Relaxed structures: Ba3Hf2MnO9

One point defect at a time was put into Ba3Hf2MnO9: Ba vacancy (site 2 of 2); Hf vacancy; Cu interstitial. The perfect cell has 30 atoms. Its lattice was held, and the atoms relaxed.

A neutral Ba vacancy (site 2 of 2) in Ba3Hf2MnO9 (P-3m1), 30-atom cell, spin-polarized, relaxed in PBEsol:
29
Lattice="5.7271 0 0 -2.8635 4.9598 0 0 0 14.043" pbc="T T T"
Ba 0 0 0.098
Hf 2.864 1.653 1.263
O 1.329 0.768 2.453
O 4.398 0.768 2.453
O 2.863 3.425 2.453
Mn 0 0 3.46
O 0 1.521 4.635
Ba 2.863 1.653 4.612
O -1.546 4.199 4.635
O 1.546 4.199 4.635
Hf 0 3.307 5.675
Ba 0 0 6.977
O -1.426 2.483 6.994
O 1.426 2.483 6.994
O 0 4.954 6.994
Hf 2.864 1.653 8.201
O 1.361 0.786 9.43
O 4.366 0.786 9.43
Ba 0 3.307 9.379
O 2.864 3.388 9.43
Mn 0 0 10.553
O 0 1.567 11.632
O -1.506 4.176 11.632
O 1.506 4.176 11.632
Ba 2.864 1.653 11.691
Hf 0 3.307 12.931
O 2.864 0.049 14.017
O 1.475 2.455 14.017
O 4.253 2.455 14.017

A neutral Hf vacancy in Ba3Hf2MnO9 (P-3m1), 30-atom cell, spin-polarized, relaxed in PBEsol:
29
Lattice="5.7271 0 0 -2.8635 4.9598 0 0 0 14.043" pbc="T T T"
Ba 0 0 0.045
Hf 2.864 1.653 1.248
O 1.359 0.784 2.352
O 4.369 0.784 2.352
Ba 0 3.307 2.405
O 2.864 3.391 2.352
Mn 0 0 3.638
O 0 1.473 4.418
O -1.588 4.223 4.418
O 1.588 4.223 4.418
Ba 2.864 1.653 4.851
Ba 0 0 7.02
O 2.864 0.079 7.066
O 1.5 2.441 7.066
O 4.227 2.441 7.066
Hf 2.864 1.653 8.326
Ba 0 3.307 9.247
O 1.344 0.776 9.492
O 4.384 0.776 9.492
O 2.864 3.408 9.492
Mn 0 0 10.568
O 0 1.569 11.647
O -1.505 4.175 11.647
O 1.505 4.175 11.647
Ba 2.864 1.653 11.724
Hf 0 3.307 12.817
O 2.864 0.002 14.028
O 1.433 2.479 14.028
O 4.294 2.479 14.028

A neutral Cu interstitial in Ba3Hf2MnO9 (P-3m1), 30-atom cell, spin-polarized, relaxed in PBEsol:
{"group": "C2/m", "cell": {"a": 9.92, "b": 5.727, "c": 14.043, "beta": 90.0}, "sites": [["Ba", "4i", 0.0165, 0.5, 0.2548], ["Ba", "4i", 0.1604, 0, 0.5816], ["Ba", "4i", 0.2099, 0, 0.0999], ["Cu", "2a", 0, 0, 0], ["Hf", "4i", 0.1528, 0, 0.8325], ["Hf", "4i", 0.1748, 0, 0.3432], ["Mn", "2b", 0, 0.5, 0], ["Mn", "2d", 0, 0.5, 0.5], ["O", "4i", 0.0177, 0, 0.2519], ["O", "4i", 0.1541, 0.5, 0.5764], ["O", "4i", 0.1894, 0.5, 0.0796], ["O", "8j", 0.062, 0.2668, 0.9119], ["O", "8j", 0.0829, 0.2609, 0.4224], ["O", "8j", 0.2351, 0.2492, 0.7435]]}
